Computed properties of Co2PdNiAs2 (P-62m)

This crystal was built from Co2PtNiAs2 (P-62m; itself made from CoNiAs by substitution) by replacing Pt by Pd.

VASP relaxed the cell in PBE, with PBE PAW potentials (Co, Ni, As, Pd), a 450 eV cutoff, Gaussian smearing of 0.1 eV. A copy was also relaxed with the machine-learned potential PET-OMat-S.

Computing times, on virtual CPUs of a shared server
Method | k-points | One run
PBE (VASP) | 6×6×5 | 1.9 min on 4 CPUs
PET-OMat-S | n/a | under 1 s on 1 CPU
One run is the wall time to compute the 18-atom cell from scratch, at fixed geometry with those k-points, plus any analysis of its bands, orbitals and charges, which differs between methods.

A machine-learned potential finds that this structure, once disturbed, distorts and gains at least 65 meV per atom. The density of states is a broadened average over interpolated bands, and can be 20% or more from the value at the Fermi level itself. The orbitals' densities at the program's own Fermi level add up to more than the PBE density of states. Two such values in three are over 10% too low, and some by half. The properties listed below are for a state with no moment on Co or Ni.

{"space_group": "P-62m (No. 189)", "abc_angstrom": [6.487, 6.487, 6.489], "angles": [90, 90, 120], "sites": [["Co", "6i", 0, 0.6217, 0.2247], ["Ni", "3f", 0, 0.2876, 0], ["As", "2c", 0.3333, 0.6667, 0], ["As", "2e", 0, 0, 0.2219], ["As", "2d", 0.3333, 0.6667, 0.5], ["Pd", "3g", 0, 0.2705, 0.5]]}

At 0 K, PET-OMat-S finds it unstable against strain.

Formation energy (eV/atom): PBE gives −0.102, PET-OMat-S gives −0.101
Volume per atom (Å³): PBE gives 13.14, PET-OMat-S gives 13.15
Density of states within 0.4 eV of E_F (states/eV per atom): PBE gives 0.71

It has no band gap in PBE, and the states at the Fermi level are mainly Co d.